Crystal record: Cd3Sb2 (P-3m1)

Cd3Sb2 was built from In3Sb2 (P-3m1) by replacing In by Cd.

We optimised the atoms and lattice with plane-wave r2SCAN in our DFT code, keeping the symmetry. For comparison we relaxed it with PBEsol (our DFT code).

Computing times, on virtual CPUs of a shared AMD EPYC server
Method | k-points | One run
r2SCAN (our DFT code) | 9×9×6 | 44 s on 1 CPU
PBEsol (our DFT code) | 9×9×6 | 38 s on 1 CPU
OFR2 (VASP) | 9×9×6 | not given
SCAN (VASP) | 9×9×6 | not given
HSE06 (our DFT code) | 7×7×5 | 62 s on 4 CPUs
One run is the wall time to compute the 5-atom cell from scratch, at fixed geometry with those k-points, plus any analysis of its bands, orbitals and charges, which differs between methods.

The plasma energy is the unscreened one, from the bands' slopes on the Fermi surface, which was sampled on a fine grid of its own, and not on the k-mesh. It is not the plasmon's energy, which is shifted by transitions between bands. Among metals that have been measured, Drude fits to optical data mostly come within 10% of such values for simple and noble metals. They are up to about 40% lower for transition metals and their compounds, and lower still for strongly correlated ones. The mean over directions is a root mean square. The product ρλ of resistivity and mean free path follows from the Fermi surface alone, which was sampled on a fine grid of its own, and not on the k-mesh. It assumes one mean free path λ for all electrons, and gives neither ρ nor λ by itself. The smaller it is, the less resistivity a thin film's or wire's surfaces add. As a guide to real films it is rough: among metals that have been measured, fits to resistivity against thickness match it for some, and are larger for most, at times tenfold. The mean over directions is a harmonic one, and can be far from the value in any one direction: here the values in the basal plane and along c differ by a factor of up to 1.5.

data_Cd3Sb2
_symmetry_space_group_name_H-M 'P-3m1'
_symmetry_Int_Tables_number 164
_cell_length_a 4.559
_cell_length_b 4.559
_cell_length_c 7.62
_cell_angle_alpha 90
_cell_angle_beta 90
_cell_angle_gamma 120
loop_
_atom_site_label
_atom_site_fract_x
_atom_site_fract_y
_atom_site_fract_z
Cd1 0 0 0
Cd2 0.3333 0.6667 0.3848
Sb1 0.6667 0.3333 0.2207

Formation energy (eV/atom): r2SCAN gives −0.044, PBEsol gives 0.027
Volume per atom (Å³): r2SCAN gives 27.43, PBEsol gives 26.34
Drude plasma energy (mean over directions), in eV: r2SCAN gives 3.74, PBEsol gives 4.46
Resistivity times mean free path, ρλ (mean over directions), in 10⁻¹⁶ Ω m²: r2SCAN gives 27.8, PBEsol gives 20.0

It has no band gap in r2SCAN, and the states at the Fermi level are mainly Sb p and Cd s. It has none in HSE06 either.

At 0 K, PBEsol in the program VASP finds no imaginary vibration at the zone centre.